Relaxed structures: SnS2

Hydrostatic pressure was applied to SnS2. The atoms and the lattice relaxed at each pressure.

SnS2 (P-3m1), relaxed in PBEsol+D3(BJ) (VASP):
{"group": "P-3m1", "cell": {"a": 3.625, "c": 5.573}, "sites": [["S", "2d", "1/3", "2/3", 0.2645], ["Sn", "1a", 0, 0, 0]]}

SnS2 (P-3m1), at 1.5 GPa, relaxed in PBEsol+D3(BJ) (VASP):
{"group": "P-3m1", "cell": {"a": 3.608, "c": 5.439}, "sites": [["S", "2d", "1/3", "2/3", 0.2709], ["Sn", "1a", 0, 0, 0]]}

SnS2 (P-3m1), at 1.5 GPa, relaxed in LDA (SIESTA):
{"group": "P-3m1", "cell": {"a": 3.658, "c": 5.413}, "sites": [["S", "2d", "1/3", "2/3", 0.2735], ["Sn", "1a", 0, 0, 0]]}

SnS2 (P-3m1), at 3 GPa, relaxed in PBE+D3(BJ) (Quantum ESPRESSO):
{"group": "P-3m1", "cell": {"a": 3.632, "c": 5.467}, "sites": [["S", "2d", "1/3", "2/3", 0.2698], ["Sn", "1a", 0, 0, 0]]}

SnS2 (P-3m1), at 3 GPa, relaxed in PBEsol+D3(BJ) (VASP):
{"group": "P-3m1", "cell": {"a": 3.593, "c": 5.343}, "sites": [["S", "2d", "1/3", "2/3", 0.2755], ["Sn", "1a", 0, 0, 0]]}

SnS2 (P-3m1), at 3 GPa, relaxed in LDA (SIESTA):
{"group": "P-3m1", "cell": {"a": 3.645, "c": 5.309}, "sites": [["S", "2d", "1/3", "2/3", 0.2785], ["Sn", "1a", 0, 0, 0]]}

SnS2 (P-3m1), at 4.5 GPa, relaxed in PBE+D3(BJ) (Quantum ESPRESSO):
{"group": "P-3m1", "cell": {"a": 3.618, "c": 5.379}, "sites": [["S", "2d", "1/3", "2/3", 0.2739], ["Sn", "1a", 0, 0, 0]]}

SnS2 (P-3m1), at 4.5 GPa, relaxed in PBEsol+D3(BJ) (VASP):
{"group": "P-3m1", "cell": {"a": 3.579, "c": 5.268}, "sites": [["S", "2d", "1/3", "2/3", 0.2792], ["Sn", "1a", 0, 0, 0]]}

SnS2 (P-3m1), at 4.5 GPa, relaxed in LDA (SIESTA):
{"group": "P-3m1", "cell": {"a": 3.632, "c": 5.231}, "sites": [["S", "2d", "1/3", "2/3", 0.2823], ["Sn", "1a", 0, 0, 0]]}

SnS2 (P-3m1), at 6 GPa, relaxed in PBE+D3(BJ) (Quantum ESPRESSO):
{"group": "P-3m1", "cell": {"a": 3.604, "c": 5.303}, "sites": [["S", "2d", "1/3", "2/3", 0.2776], ["Sn", "1a", 0, 0, 0]]}

SnS2 (P-3m1), at 6 GPa, relaxed in PBEsol+D3(BJ) (VASP):
{"group": "P-3m1", "cell": {"a": 3.567, "c": 5.205}, "sites": [["S", "2d", "1/3", "2/3", 0.2824], ["Sn", "1a", 0, 0, 0]]}

SnS2 (P-3m1), at 6 GPa, relaxed in r2SCAN+D3(BJ) (GPAW):
{"group": "P-3m1", "cell": {"a": 3.591, "c": 5.428}, "sites": [["S", "2d", "1/3", "2/3", 0.2685], ["Sn", "1a", 0, 0, 0]]}

SnS2 (P-3m1), at 6 GPa, relaxed in LDA (SIESTA):
{"group": "P-3m1", "cell": {"a": 3.619, "c": 5.171}, "sites": [["S", "2d", "1/3", "2/3", 0.2853], ["Sn", "1a", 0, 0, 0]]}
